HfZrCO (P4/mmm)

HfZrCO was built from HfZrCN (P4/mmm; itself made from HfN by substitution) by replacing N by O.

PBEsol: plane-wave DFT, gave the structure
SevenNet-0: machine-learned potential, relaxed for itself

Computing times, on virtual CPUs of a shared Intel Xeon (Granite Rapids) server
Method | k-points | One run
PBEsol | 12×12×8 | 20 s on 1 CPU
r2SCAN | 12×12×8 | 39 s on 1 CPU
SevenNet-0 | n/a | under 1 s on 1 CPU
One run is the wall time to compute the 4-atom cell from scratch, at fixed geometry with those k-points, plus any analysis of its bands, orbitals and charges, which differs between methods.

The formation energy's elemental references include diamond-cubic C. The plasma energy is the unscreened one, from the bands' slopes on the Fermi surface, which was sampled on a fine grid of its own, and not on the k-mesh. It is not the plasmon's energy, which is shifted by transitions between bands. Among metals that have been measured, Drude fits to optical data mostly come within 10% of such values for simple and noble metals. They are up to about 40% lower for transition metals and their compounds, and lower still for strongly correlated ones. The mean over directions is a root mean square. Spin-orbit coupling can matter with Hf: in tests on metals with 5d elements, it lowered the plasma energy by 5% typically and 17% at most. The resistivity is only the part that phonons cause in a perfect, ordered crystal, by the Boltzmann equation with harmonic phonons and no thermal expansion. In tests, half of 39 compounds measured 1.2 to 2 times PBEsol's, in part from their defects. A third measured more, carbides often several times as much, and a few somewhat less. Oxides are less sure: PBEsol's is a quarter of a clean crystal's in IrO₂, and too high in RuO₂. Spin-orbit coupling is left out, and can matter with Hf: in tests with Ta, W, Re, Ir and Pt, leaving it out put the resistivity 4 to 36% low. The mean over directions is the inverse of the mean conductivity, and is near a polycrystal's value.

Property | PBEsol | SevenNet-0
Formation energy (eV/atom) | −1.737 | −1.680
Volume per atom (Å³) | 12.02 | 12.35
Resistivity from phonons at 300 K (mean over directions), in μΩ cm | 20.5 | n/a
Drude plasma energy (mean over directions), in eV | 6.91 | n/a

It has no band gap in PBEsol, and the states at the Fermi level are mainly Hf d and Zr d.

At 0 K, PBEsol finds no imaginary vibration in a supercell of 108 atoms, though r2SCAN in a DFT program finds an imaginary vibration in a supercell of 108 atoms, which may only come from too few k-points.

{"space_group": "P4/mmm (No. 123)", "abc_angstrom": [3.248, 3.248, 4.558], "angles": [90, 90, 90], "sites": [["C", "1b", 0, 0, 0.5], ["O", "1c", 0.5, 0.5, 0], ["Zr", "1d", 0.5, 0.5, 0.5], ["Hf", "1a", 0, 0, 0]]}